Relaxed structures: BrCl

One point defect at a time was put into BrCl: Br vacancy; Cl-on-Br antisite; H interstitial. The perfect cell has 32 atoms. Its lattice was held, and the atoms relaxed.

A neutral Br vacancy in BrCl (Cmcm), 32-atom cell, spin-polarized, relaxed in r2SCAN+D3(BJ) (VASP):
{"group": "C2/m", "cell": {"a": 15.402, "b": 12.945, "c": 12.028, "beta": 129.81}, "sites": [["Br", "2a", 0, 0, 0], ["Br", "2b", 0, 0.5, 0], ["Br", "2d", 0, 0.5, 0.5], ["Br", "4i", 0.2332, 0, 0.4927], ["Br", "4i", 0.2493, 0, 0.9992], ["Br", "8j", 0.122, 0.2485, 0.2483], ["Br", "8j", 0.1258, 0.2493, 0.7476], ["Cl", "4i", 0.0479, 0.5, 0.3482], ["Cl", "4i", 0.0479, 0, 0.3662], ["Cl", "4i", 0.2018, 0, 0.1536], ["Cl", "4i", 0.2023, 0.5, 0.1547], ["Cl", "8j", 0.0778, 0.2485, 0.9035], ["Cl", "8j", 0.174, 0.2522, 0.5958]]}

A neutral Br vacancy in BrCl (Cmcm), 32-atom cell, spin-polarized, relaxed in rev-vdW-DF2 (VASP):
{"group": "C2/m", "cell": {"a": 15.597, "b": 12.936, "c": 11.922, "beta": 130.85}, "sites": [["Br", "2a", 0, 0, 0], ["Br", "2b", 0, 0.5, 0], ["Br", "2d", 0, 0.5, 0.5], ["Br", "4i", 0.2338, 0, 0.4938], ["Br", "4i", 0.2498, 0.5, 0.9979], ["Br", "8j", 0.1243, 0.2487, 0.2499], ["Br", "8j", 0.1246, 0.2484, 0.7478], ["Cl", "4i", 0.0455, 0, 0.3652], ["Cl", "4i", 0.0483, 0.5, 0.3459], ["Cl", "4i", 0.2042, 0, 0.1604], ["Cl", "4i", 0.2044, 0.5, 0.1572], ["Cl", "8j", 0.0793, 0.2483, 0.9072], ["Cl", "8j", 0.1711, 0.2517, 0.591]]}

A neutral Cl-on-Br antisite in BrCl (Cmcm), 32-atom cell, relaxed in r2SCAN+D3(BJ) (VASP):
{"group": "C2/m", "cell": {"a": 15.402, "b": 12.945, "c": 12.028, "beta": 129.81}, "sites": [["Br", "2a", 0, 0, 0], ["Br", "2b", 0, 0.5, 0], ["Br", "2d", 0, 0.5, 0.5], ["Br", "4i", 0.2475, 0, 0.5019], ["Br", "4i", 0.2493, 0.5, 0.9979], ["Br", "8j", 0.1248, 0.2497, 0.2502], ["Br", "8j", 0.1249, 0.2495, 0.7491], ["Cl", "2c", 0, 0, 0.5], ["Cl", "4i", 0.0463, 0, 0.3534], ["Cl", "4i", 0.0502, 0.5, 0.3481], ["Cl", "4i", 0.2021, 0.5, 0.1527], ["Cl", "4i", 0.2023, 0, 0.156], ["Cl", "8j", 0.077, 0.2493, 0.9038], ["Cl", "8j", 0.1727, 0.2499, 0.5952]]}

A neutral Cl-on-Br antisite in BrCl (Cmcm), 32-atom cell, relaxed in rev-vdW-DF2 (VASP):
{"group": "C2/m", "cell": {"a": 15.597, "b": 12.936, "c": 11.922, "beta": 130.85}, "sites": [["Br", "2a", 0, 0, 0], ["Br", "2b", 0, 0.5, 0], ["Br", "2d", 0, 0.5, 0.5], ["Br", "4i", 0.2475, 0, 0.5017], ["Br", "4i", 0.249, 0.5, 0.9971], ["Br", "8j", 0.1248, 0.2492, 0.7491], ["Br", "8j", 0.125, 0.2497, 0.2503], ["Cl", "2c", 0, 0, 0.5], ["Cl", "4i", 0.0441, 0, 0.3487], ["Cl", "4i", 0.0481, 0.5, 0.3438], ["Cl", "4i", 0.2043, 0.5, 0.1567], ["Cl", "4i", 0.2046, 0, 0.161], ["Cl", "8j", 0.0793, 0.2491, 0.9082], ["Cl", "8j", 0.1704, 0.2496, 0.5906]]}

A neutral H interstitial in BrCl (Cmcm), 32-atom cell, spin-polarized, relaxed in r2SCAN+D3(BJ) (VASP):
33
Lattice="-6.4727 0 -7.7011 6.4727 0 -7.7011 6.4727 -9.239 0" pbc="T T T"
Br 6.449 -9.226 -15.261
Cl 6.411 -7.605 -13.489
Cl 3.16 -5.475 -13.489
Br 6.449 -9.226 -11.716
Br 3.171 -6.903 -11.557
Br 3.299 -2.255 -11.543
Cl 0.017 -1.605 -10.001
Cl 6.424 -6.022 -9.704
Cl 3.227 -3.683 -9.671
Cl 3.192 -8.307 -9.627
Cl 9.665 -8.307 -9.648
Cl -0.048 -6.022 -9.572
Br -0.006 -0.054 -8.099
Br 3.186 -6.87 -7.721
Br 9.643 -6.903 -7.719
Br 6.44 -4.67 -7.731
Br -0.031 -4.52 -7.697
Br -3.174 -2.255 -7.733
Br 3.172 -2.273 -7.711
H 5.178 -8.568 -5.787
Cl 6.256 -7.841 -5.787
Cl 3.191 -5.439 -5.787
Cl 6.456 -3.265 -5.787
Cl -0.013 -3.066 -5.787
Cl 3.096 -0.874 -5.787
Cl -3.114 -0.781 -5.787
Br 3.186 -6.87 -3.853
Br -0.031 -4.52 -3.878
Br 3.172 -2.273 -3.863
Br 6.44 -4.67 -3.844
Br -0.006 -0.054 -3.476
Cl 3.227 -3.683 -1.904
Cl 0.017 -1.605 -1.574

A neutral H interstitial in BrCl (Cmcm), 32-atom cell, spin-polarized, relaxed in rev-vdW-DF2 (VASP):
33
Lattice="-6.4678 0 -7.7983 6.4678 0 -7.7983 6.4678 -9.0173 0" pbc="T T T"
Br 6.449 -9.006 -15.458
Cl 6.41 -7.378 -13.659
Cl 3.167 -5.303 -13.659
Br 6.449 -9.006 -11.86
Br 3.177 -6.737 -11.704
Br 3.284 -2.201 -11.686
Cl 0.025 -1.609 -10.116
Cl 9.665 -8.146 -9.772
Cl 6.424 -5.917 -9.837
Cl 3.229 -3.634 -9.79
Cl 3.197 -8.146 -9.748
Cl -0.044 -5.917 -9.682
Br -0.003 -0.051 -8.185
Br 3.176 -6.695 -7.82
Br 9.645 -6.737 -7.815
Br 6.44 -4.574 -7.829
Br -0.031 -4.39 -7.794
Br -3.184 -2.201 -7.833
Br 3.188 -2.215 -7.809
H 5.124 -8.401 -5.86
Cl 6.218 -7.658 -5.86
Cl 3.172 -5.258 -5.86
Cl 6.454 -3.165 -5.86
Cl -0.015 -2.92 -5.86
Cl 3.127 -0.806 -5.86
Cl -3.149 -0.717 -5.86
Br 3.176 -6.695 -3.901
Br 6.44 -4.574 -3.891
Br -0.031 -4.39 -3.927
Br 3.188 -2.215 -3.912
Br -0.003 -0.051 -3.536
Cl 3.229 -3.634 -1.931
Cl 0.025 -1.609 -1.605
